Relaxed structures: Pb2SeTe

One point defect at a time was put into Pb2SeTe: Te-on-Se antisite; Pb-on-Se antisite; Te vacancy. The perfect cell has 32 atoms. Its lattice was held, and the atoms relaxed.

Pb2SeTe (P4/nmm), relaxed in r2SCAN (our DFT code):
{"group": "P4/nmm", "origin": 2, "cell": {"a": 4.505, "c": 12.721}, "sites": [["Pb", "2c", 0.25, 0.25, 0.3649], ["Pb", "2c", 0.25, 0.25, 0.8814], ["Se", "2c", 0.25, 0.25, 0.1224], ["Te", "2c", 0.25, 0.25, 0.6257]]}

Pb2SeTe (P4/nmm), relaxed in LDA (CP2K):
{"group": "P4/nmm", "origin": 2, "cell": {"a": 4.377, "c": 12.372}, "sites": [["Pb", "2c", 0.25, 0.25, 0.364], ["Pb", "2c", 0.25, 0.25, 0.8807], ["Se", "2c", 0.25, 0.25, 0.1228], ["Te", "2c", 0.25, 0.25, 0.625]]}

A neutral Te-on-Se antisite in Pb2SeTe (P4/nmm), 32-atom cell, relaxed in r2SCAN (our DFT code):
{"group": "I4mm", "cell": {"a": 9.009, "c": 25.442}, "sites": [["Pb", "2a", 0, 0, 0.0667], ["Pb", "2a", 0, 0, 0.3092], ["Pb", "2a", 0, 0, 0.562], ["Pb", "2a", 0, 0, 0.8127], ["Pb", "4b", 0, 0.5, 0.0681], ["Pb", "4b", 0, 0.5, 0.3093], ["Pb", "8c", 0.2445, 0.2445, 0.1908], ["Pb", "8c", 0.2498, 0.2498, 0.9326], ["Se", "2a", 0, 0, 0.1888], ["Se", "4b", 0, 0.5, 0.189], ["Se", "8c", 0.2499, 0.2499, 0.8116], ["Te", "2a", 0, 0, 0.4349], ["Te", "2a", 0, 0, 0.688], ["Te", "2a", 0, 0, 0.9394], ["Te", "4b", 0, 0.5, 0.4373], ["Te", "8c", 0.25, 0.25, 0.5628]]}

A neutral Te-on-Se antisite in Pb2SeTe (P4/nmm), 32-atom cell, relaxed in PBEsol (our DFT code):
{"group": "I4mm", "cell": {"a": 8.887, "c": 25.114}, "sites": [["Pb", "2a", 0, 0, 0.0671], ["Pb", "2a", 0, 0, 0.3091], ["Pb", "2a", 0, 0, 0.5618], ["Pb", "2a", 0, 0, 0.8129], ["Pb", "4b", 0, 0.5, 0.068], ["Pb", "4b", 0, 0.5, 0.3096], ["Pb", "8c", 0.2445, 0.2445, 0.1906], ["Pb", "8c", 0.2498, 0.2498, 0.9326], ["Se", "2a", 0, 0, 0.1886], ["Se", "4b", 0, 0.5, 0.1889], ["Se", "8c", 0.2498, 0.2498, 0.8116], ["Te", "2a", 0, 0, 0.4349], ["Te", "2a", 0, 0, 0.6877], ["Te", "2a", 0, 0, 0.9398], ["Te", "4b", 0, 0.5, 0.4378], ["Te", "8c", 0.2499, 0.2499, 0.5624]]}

A neutral Te-on-Se antisite in Pb2SeTe (P4/nmm), 32-atom cell, relaxed in LDA (CP2K):
{"group": "I4mm", "cell": {"a": 8.754, "c": 24.743}, "sites": [["Pb", "2a", 0, 0, 0.0673], ["Pb", "2a", 0, 0, 0.3091], ["Pb", "2a", 0, 0, 0.5621], ["Pb", "2a", 0, 0, 0.8129], ["Pb", "4b", 0, 0.5, 0.0684], ["Pb", "4b", 0, 0.5, 0.3097], ["Pb", "8c", 0.2443, 0.2443, 0.1905], ["Pb", "8c", 0.2498, 0.2498, 0.9322], ["Se", "2a", 0, 0, 0.1886], ["Se", "4b", 0, 0.5, 0.1888], ["Se", "8c", 0.2498, 0.2498, 0.8117], ["Te", "2a", 0, 0, 0.435], ["Te", "2a", 0, 0, 0.6878], ["Te", "2a", 0, 0, 0.9399], ["Te", "4b", 0, 0.5, 0.4377], ["Te", "8c", 0.2499, 0.2499, 0.5625]]}

A neutral Pb-on-Se antisite in Pb2SeTe (P4/nmm), 32-atom cell, spin-polarized, relaxed in r2SCAN (our DFT code):
{"group": "I4mm", "cell": {"a": 9.009, "c": 25.442}, "sites": [["Pb", "2a", 0, 0, 0.0679], ["Pb", "2a", 0, 0, 0.3085], ["Pb", "2a", 0, 0, 0.5594], ["Pb", "2a", 0, 0, 0.6865], ["Pb", "2a", 0, 0, 0.8135], ["Pb", "4b", 0, 0.5, 0.0697], ["Pb", "4b", 0, 0.5, 0.3094], ["Pb", "8c", 0.2464, 0.2464, 0.1912], ["Pb", "8c", 0.2499, 0.2499, 0.9325], ["Se", "2a", 0, 0, 0.1885], ["Se", "4b", 0, 0.5, 0.1891], ["Se", "8c", 0.2496, 0.2496, 0.3123], ["Te", "2a", 0, 0, 0.4347], ["Te", "2a", 0, 0, 0.9373], ["Te", "4b", 0, 0.5, 0.4373], ["Te", "8c", 0.2499, 0.2499, 0.0622]]}

A neutral Pb-on-Se antisite in Pb2SeTe (P4/nmm), 32-atom cell, spin-polarized, relaxed in PBEsol (our DFT code) (doubtful):
{"group": "I4mm", "cell": {"a": 8.887, "c": 25.114}, "sites": [["Pb", "2a", 0, 0, 0.0671], ["Pb", "2a", 0, 0, 0.3091], ["Pb", "2a", 0, 0, 0.5608], ["Pb", "2a", 0, 0, 0.6861], ["Pb", "2a", 0, 0, 0.8123], ["Pb", "4b", 0, 0.5, 0.0693], ["Pb", "4b", 0, 0.5, 0.3098], ["Pb", "8c", 0.2457, 0.2457, 0.1912], ["Pb", "8c", 0.2499, 0.2499, 0.9326], ["Se", "2a", 0, 0, 0.1883], ["Se", "4b", 0, 0.5, 0.1891], ["Se", "8c", 0.2497, 0.2497, 0.3124], ["Te", "2a", 0, 0, 0.4349], ["Te", "2a", 0, 0, 0.9379], ["Te", "4b", 0, 0.5, 0.4379], ["Te", "8c", 0.25, 0.25, 0.0616]]}

A neutral Pb-on-Se antisite in Pb2SeTe (P4/nmm), 32-atom cell, spin-polarized, relaxed in LDA (CP2K) (doubtful):
{"group": "I4mm", "cell": {"a": 8.754, "c": 24.743}, "sites": [["Pb", "2a", 0, 0, 0.0683], ["Pb", "2a", 0, 0, 0.3091], ["Pb", "2a", 0, 0, 0.563], ["Pb", "2a", 0, 0, 0.6865], ["Pb", "2a", 0, 0, 0.8113], ["Pb", "4b", 0, 0.5, 0.0702], ["Pb", "4b", 0, 0.5, 0.3099], ["Pb", "8c", 0.2482, 0.2482, 0.1914], ["Pb", "8c", 0.2499, 0.2499, 0.9322], ["Se", "2a", 0, 0, 0.1883], ["Se", "4b", 0, 0.5, 0.1887], ["Se", "8c", 0.2494, 0.2494, 0.3123], ["Te", "2a", 0, 0, 0.4353], ["Te", "2a", 0, 0, 0.9374], ["Te", "4b", 0, 0.5, 0.4374], ["Te", "8c", 0.2499, 0.2499, 0.0612]]}

A neutral Te vacancy in Pb2SeTe (P4/nmm), 32-atom cell, spin-polarized, relaxed in r2SCAN (our DFT code):
{"group": "I4mm", "cell": {"a": 9.009, "c": 25.442}, "sites": [["Pb", "2a", 0, 0, 0.1767], ["Pb", "2a", 0, 0, 0.4271], ["Pb", "2a", 0, 0, 0.6791], ["Pb", "2a", 0, 0, 0.9375], ["Pb", "4b", 0, 0.5, 0.1839], ["Pb", "4b", 0, 0.5, 0.4421], ["Pb", "8c", 0.2405, 0.2405, 0.3202], ["Pb", "8c", 0.2471, 0.2471, 0.5604], ["Se", "2a", 0, 0, 0.0626], ["Se", "2a", 0, 0, 0.5609], ["Se", "4b", 0, 0.5, 0.0616], ["Se", "8c", 0.2492, 0.2492, 0.4385], ["Te", "2a", 0, 0, 0.8135], ["Te", "4b", 0, 0.5, 0.3133], ["Te", "8c", 0.2496, 0.2496, 0.188]]}

A neutral Te vacancy in Pb2SeTe (P4/nmm), 32-atom cell, spin-polarized, relaxed in PBEsol (our DFT code):
{"group": "I4mm", "cell": {"a": 8.887, "c": 25.114}, "sites": [["Pb", "2a", 0, 0, 0.1801], ["Pb", "2a", 0, 0, 0.4336], ["Pb", "2a", 0, 0, 0.6805], ["Pb", "2a", 0, 0, 0.939], ["Pb", "4b", 0, 0.5, 0.1826], ["Pb", "4b", 0, 0.5, 0.441], ["Pb", "8c", 0.2396, 0.2396, 0.3187], ["Pb", "8c", 0.2487, 0.2487, 0.5598], ["Se", "2a", 0, 0, 0.0629], ["Se", "2a", 0, 0, 0.558], ["Se", "4b", 0, 0.5, 0.0618], ["Se", "8c", 0.2496, 0.2496, 0.4389], ["Te", "2a", 0, 0, 0.8123], ["Te", "4b", 0, 0.5, 0.3126], ["Te", "8c", 0.2498, 0.2498, 0.189]]}

A neutral Te vacancy in Pb2SeTe (P4/nmm), 32-atom cell, spin-polarized, relaxed in LDA (CP2K):
{"group": "I4mm", "cell": {"a": 8.754, "c": 24.743}, "sites": [["Pb", "2a", 0, 0, 0.1788], ["Pb", "2a", 0, 0, 0.4308], ["Pb", "2a", 0, 0, 0.6788], ["Pb", "2a", 0, 0, 0.938], ["Pb", "4b", 0, 0.5, 0.1826], ["Pb", "4b", 0, 0.5, 0.4412], ["Pb", "8c", 0.239, 0.239, 0.3191], ["Pb", "8c", 0.2485, 0.2485, 0.5599], ["Se", "2a", 0, 0, 0.0629], ["Se", "2a", 0, 0, 0.5583], ["Se", "4b", 0, 0.5, 0.0622], ["Se", "8c", 0.2494, 0.2494, 0.4391], ["Te", "2a", 0, 0, 0.8123], ["Te", "4b", 0, 0.5, 0.3132], ["Te", "8c", 0.2498, 0.2498, 0.1892]]}
